Relaxed structures: Cr3Fe3Sn2

In Cr3Fe3Sn2, every Sn atom was replaced by Ga or Ge. Each began in the structure of Cr3Fe3Sn2, and the atoms and the lattice relaxed within its symmetry.

Cr3Fe3Ga2 (Amm2), held on the lattice of Cr3Fe3Sn2, spin-polarized, relaxed in PBEsol (VASP):
{"group": "Amm2", "cell": {"a": 4.232, "b": 5.374, "c": 9.487}, "sites": [["Cr", "2a", 0, 0, 0.1545], ["Cr", "4e", 0.5, 0.2029, 0.0769], ["Fe", "2b", 0.5, 0, 0.8402], ["Fe", "4d", 0, 0.2336, 0.9227], ["Ga", "2a", 0, 0, 0.6671], ["Ga", "2b", 0.5, 0, 0.339]]}
